Trigonal SrCrI6O18 from first principles

The starting structure is that of BaTiI6O18 (R3), with Ti replaced by Cr, and Ba replaced by Sr.

Method
VASP relaxed the atoms and the lattice in PBE+U, with PBE PAW potentials (O, Cr_pv, Sr_sv, I), a 520 eV cutoff, Gaussian smearing of 0.05 eV, U = 3.7 eV on Cr d and 3×3×3 k-points along the computed cell's own vectors. r2SCAN was run once at that geometry, with no U, from the same starting spins. Its potential for Cr has the 3p shell in the core. The spins are collinear and spin–orbit coupling is left out, so no moment has an orbital part. An atom's moment is the part within a sphere round it, so the atoms' moments needn't add up to the cell's. In a test, such moments on V to Ni lay typically 0.2 to 0.4 μB from measured ordered moments.

Computing times, on virtual CPUs of a shared server
Method | k-points | Work | Runs | Total CPU time
PBE+U (VASP) | 3×3×3 | 1 cell of 26 atoms, relaxed | 4 | 2.7 h
r2SCAN (VASP) | 3×3×3 | 1 cell of 26 atoms, fixed geometry | 1 | 28 min
A total includes any relaxation, mostly from another method's geometry, and further runs for band edges, spin states, other properties or references, whose cells and meshes can differ.

The PBE+U formation energy is against the pure elements, each relaxed by the same method but with no U on Cr. It includes the fitted corrections of Wang et al. (2021) that the Materials Project uses: −0.687 eV for each O and −1.999 eV for each Cr. In a test on known compounds, such values lay typically 0.05 eV per atom from measured enthalpies, and over 0.18 in one case of ten. It doesn't show whether the crystal is stable against other compounds.

Structure
The crystal is trigonal (R3). Its 26-atom cell in JSON:
{"lattice_angstrom": [[5.6036, 3.2353, 3.7848], [-5.6036, 3.2353, 3.7848], [0.0, -6.4705, 3.7848]], "species": ["O", "O", "O", "O", "O", "O", "O", "O", "O", "O", "O", "O", "O", "O", "O", "O", "O", "O", "Cr", "Sr", "I", "I", "I", "I", "I", "I"], "fractional": [[0.8184, 0.0509, 0.8196], [0.8196, 0.8184, 0.0509], [0.0509, 0.8196, 0.8184], [0.1951, 0.9354, 0.1732], [0.1732, 0.1951, 0.9354], [0.9354, 0.1732, 0.1951], [0.5885, 0.1644, 0.5759], [0.5759, 0.5885, 0.1644], [0.1644, 0.5759, 0.5885], [0.4184, 0.7947, 0.4197], [0.4197, 0.4184, 0.7947], [0.7947, 0.4197, 0.4184], [0.8582, 0.421, 0.7926], [0.7926, 0.8582, 0.421], [0.421, 0.7926, 0.8582], [0.1099, 0.5806, 0.2066], [0.2066, 0.1099, 0.5806], [0.5806, 0.2066, 0.1099], [0.0114, 0.0114, 0.0114], [0.6851, 0.6851, 0.6851], [0.8335, 0.2072, 0.6358], [0.6358, 0.8335, 0.2072], [0.2072, 0.6358, 0.8335], [0.171, 0.7875, 0.365], [0.365, 0.171, 0.7875], [0.7875, 0.365, 0.171]]}

Spin moments in μB, in the same order of atoms:
PBE+U: −0.02 −0.02 −0.02 −0.05 −0.05 −0.05 0.00 0.00 0.00 0.00 0.00 0.00 0.00 0.00 0.00 0.00 0.00 0.00 2.17 0.00 0.01 0.01 0.01 0.01 0.01 0.01
r2SCAN: −0.01 −0.01 −0.01 −0.04 −0.04 −0.04 0.00 0.00 0.00 0.00 0.00 0.00 0.00 0.00 0.00 −0.01 −0.01 −0.01 2.08 0.00 0.01 0.01 0.01 0.02 0.02 0.02

Results
Property | Method and value
Net spin moment of the 26-atom cell | PBE+U gives 2.00 μB, r2SCAN gives 2.00 μB
Formation energy | PBE+U gives −1.163 eV/atom
Volume | PBE+U gives 15.83 Å³ per atom

In PBE+U the state given has parallel spins, and a gap at the computed k-points. Its spins started with sizes of 4 μB on Cr. The crystal was relaxed from a start with parallel spins. No other order was tried, so the true one is left open. The relaxation kept the symmetry of the atoms and their starting spins. Any distortions of under 0.02 Å were then averaged out.